Trigonal Y3Cd2Al7 from first principles

Y3Cd2Al7 was derived from Y3Ag2Al7 (R-3m) by replacing Ag by Cd.

How was it computed?
r2SCAN: meta-GGA DFT (VASP), gave the structure
HSE06: hybrid DFT (VASP), at the r2SCAN geometry
PET-MAD-S 1.6: machine-learned potential, relaxed for itself
vdW-DF2: plane-wave DFT (VASP), relaxed for itself

Computing times, on virtual CPUs of a shared Intel Xeon server
Method | k-points | One run
r2SCAN (VASP) | 7×7×7 | 3.6 min on 4 CPUs
vdW-DF2 (VASP) | 7×7×7 | 4.2 min on 2 CPUs
HSE06 (VASP) | 6×6×6 | 36 min on 16 CPUs
PET-MAD-S 1.6 | n/a | under 1 s on 1 CPU
One run is the wall time to compute the 12-atom cell from scratch, at fixed geometry with those k-points, plus any analysis of its bands, orbitals and charges, which differs between methods. HSE06 (VASP) takes its exact exchange from every second k-point along each axis.

HSE06 tends to make a metal's bands too wide and its moments too large, so a GGA is often nearer to measurement. vdW-DF2 is the second nonlocal van der Waals functional, made for molecules. The density of states is a broadened average over interpolated bands, and can be 20% or more from the value at the Fermi level itself.

Where are the atoms?
The crystal is trigonal, R-3m (No. 166, hexagonal axes), with a = 5.587 Å, c = 26.767 Å. Its sites are Al 3b (0, 0, 1/2), 18h (0.5037, 0.0074, 0.0866); Y 3a (0, 0, 0), 6c (0, 0, 0.1415); Cd 6c (0, 0, 0.3355).

What is known of its stability?
At 0 K, PET-MAD-S 1.6 finds no imaginary vibration in a supercell of 48 atoms.

What does the calculation predict?
Property | r2SCAN | HSE06 | PET-MAD-S 1.6 | vdW-DF2
Formation energy (eV/atom) | −0.403 | n/a | −0.393 | −0.326
Volume per atom (Å³) | 20.10 | n/a | 20.30 | 21.38
Bulk modulus (GPa) | n/a | n/a | 74 | n/a
Density of states within 0.4 eV of E_F (states/eV per atom) | 0.33 | 0.28 | n/a | 0.40

It has no band gap in r2SCAN. It has none in HSE06 either.